Relaxed structures: V4C2PS

Films of V4C2PS with (11-20) faces were cut to different thicknesses. Each has the bulk's composition, and bare surfaces. The in-plane lattice was held at the bulk's, and all atoms relaxed.

The (11-20) surface of V4C2PS (P-6m2), 4.6 Å film, relaxed in PBEsol:
24
Lattice="10.7402 0 0 0 5.2867 0 0 0 16.0523" pbc="T T F"
S 5.37 1.119 6.129
P 0 2.408 6.269
C 2.688 4.388 6.601
C 8.052 4.388 6.601
V 1.631 0.755 6.689
V 9.109 0.755 6.689
V 3.799 2.769 6.772
V 6.942 2.769 6.772
V 3.798 0.033 8.026
V 6.943 0.033 8.026
C 2.674 1.764 8.026
C 8.066 1.764 8.026
V 1.521 3.463 8.026
V 9.219 3.463 8.026
S 5.37 3.696 8.026
P 0 5.238 8.026
V 3.799 2.769 9.28
V 6.942 2.769 9.28
V 1.631 0.755 9.363
V 9.109 0.755 9.363
C 2.688 4.388 9.451
C 8.052 4.388 9.451
P 0 2.408 9.783
S 5.37 1.119 9.923

The (11-20) surface of V4C2PS (P-6m2), 6.1 Å film, relaxed in PBEsol:
32
Lattice="10.7402 0 0 0 5.2867 0 0 0 17.5784" pbc="T T F"
S 5.37 2.19 5.088
P 0 2.342 6.316
V 3.843 2.794 6.63
V 6.897 2.794 6.63
C 2.737 4.347 6.576
C 8.004 4.347 6.576
V 1.669 0.7 6.733
V 9.071 0.7 6.733
C 2.738 1.669 7.983
C 8.002 1.669 7.983
V 1.561 3.38 7.972
V 9.179 3.38 7.972
P 0 5.172 8.049
S 5.37 3.52 8.074
V 3.739 5.17 8.149
V 7.001 5.17 8.149
V 3.739 2.527 9.43
V 7.001 2.527 9.43
S 5.37 0.877 9.504
P 0 2.529 9.53
V 1.561 0.737 9.607
V 9.179 0.737 9.607
C 2.738 4.312 9.595
C 8.002 4.312 9.595
V 1.669 3.343 10.845
V 9.071 3.343 10.845
V 3.843 0.15 10.949
V 6.897 0.15 10.949
C 2.737 1.703 11.003
C 8.004 1.703 11.003
P 0 4.986 11.263
S 5.37 4.834 12.491

The (11-20) surface of V4C2PS (P-6m2), 6.1 Å film, relaxed in r2SCAN:
32
Lattice="10.7425 0 0 0 5.3544 0 0 0 17.5784" pbc="T T F"
S 5.371 2.317 5.03
P 0 2.344 6.23
V 3.844 2.883 6.601
V 6.898 2.883 6.601
C 2.727 4.415 6.562
C 8.016 4.415 6.562
V 1.646 0.688 6.75
V 9.097 0.688 6.75
C 2.746 1.676 7.948
C 7.997 1.676 7.948
V 1.542 3.388 7.923
V 9.2 3.388 7.923
S 5.371 3.576 8.088
P 0 5.199 8.059
V 3.719 5.219 8.159
V 7.024 5.219 8.159
V 3.719 2.542 9.419
V 7.024 2.542 9.419
S 5.371 0.899 9.491
P 0 2.522 9.52
C 2.746 4.353 9.63
C 7.997 4.353 9.63
V 1.542 0.711 9.655
V 9.2 0.711 9.655
V 1.646 3.366 10.829
V 9.097 3.366 10.829
V 3.844 0.206 10.978
V 6.898 0.206 10.978
C 2.727 1.738 11.016
C 8.016 1.738 11.016
P 0 5.021 11.349
S 5.371 4.994 12.548

The (11-20) surface of V4C2PS (P-6m2), 7.6 Å film, relaxed in PBEsol:
40
Lattice="10.7402 0 0 0 5.2867 0 0 0 19.1045" pbc="T T F"
S 5.37 2.166 5.114
P 0 2.338 6.297
C 2.73 4.347 6.57
C 8.01 4.347 6.57
V 1.693 0.724 6.714
V 9.047 0.724 6.714
V 3.828 2.787 6.651
V 6.913 2.787 6.651
C 2.742 1.703 8.009
C 7.998 1.703 8.009
V 1.588 3.426 8.033
V 9.152 3.426 8.033
S 5.37 3.53 8.033
P 0 5.218 8.016
V 3.731 5.176 8.151
V 7.009 5.176 8.151
V 1.606 0.84 9.552
S 5.37 0.842 9.552
V 9.134 0.84 9.552
P 0 2.562 9.552
V 3.752 2.591 9.552
V 6.989 2.591 9.552
C 2.647 4.324 9.552
C 8.093 4.324 9.552
V 3.731 5.176 10.953
V 7.009 5.176 10.953
C 2.742 1.703 11.096
C 7.998 1.703 11.096
V 1.588 3.426 11.072
V 9.152 3.426 11.072
S 5.37 3.53 11.072
P 0 5.218 11.089
V 1.693 0.724 12.391
V 9.047 0.724 12.391
V 3.828 2.787 12.454
V 6.913 2.787 12.454
C 2.73 4.347 12.535
C 8.01 4.347 12.535
P 0 2.338 12.807
S 5.37 2.166 13.991

The (11-20) surface of V4C2PS (P-6m2), 7.6 Å film, relaxed in r2SCAN:
40
Lattice="10.7425 0 0 0 5.3544 0 0 0 19.1045" pbc="T T F"
S 5.371 2.25 5.059
P 0 2.327 6.187
C 2.724 4.413 6.543
C 8.018 4.413 6.543
V 3.811 2.85 6.607
V 6.931 2.85 6.607
V 1.69 0.73 6.694
V 9.052 0.73 6.694
C 2.742 1.719 7.982
C 8 1.719 7.982
V 1.586 3.465 8.016
V 9.156 3.465 8.016
S 5.371 3.568 8.013
P 0 5.275 8.002
V 3.721 5.23 8.141
V 7.022 5.23 8.141
V 1.6 0.853 9.552
S 5.371 0.851 9.552
V 9.142 0.853 9.552
P 0 2.589 9.552
V 3.742 2.613 9.552
V 7.001 2.613 9.552
C 2.644 4.371 9.552
C 8.098 4.371 9.552
V 3.721 5.23 10.963
V 7.022 5.23 10.963
C 2.742 1.719 11.122
C 8 1.719 11.122
V 1.586 3.465 11.088
V 9.156 3.465 11.088
S 5.371 3.568 11.092
P 0 5.275 11.103
V 1.69 0.73 12.41
V 9.052 0.73 12.41
V 3.811 2.85 12.498
V 6.931 2.85 12.498
C 2.724 4.413 12.562
C 8.018 4.413 12.562
P 0 2.327 12.918
S 5.371 2.25 14.045
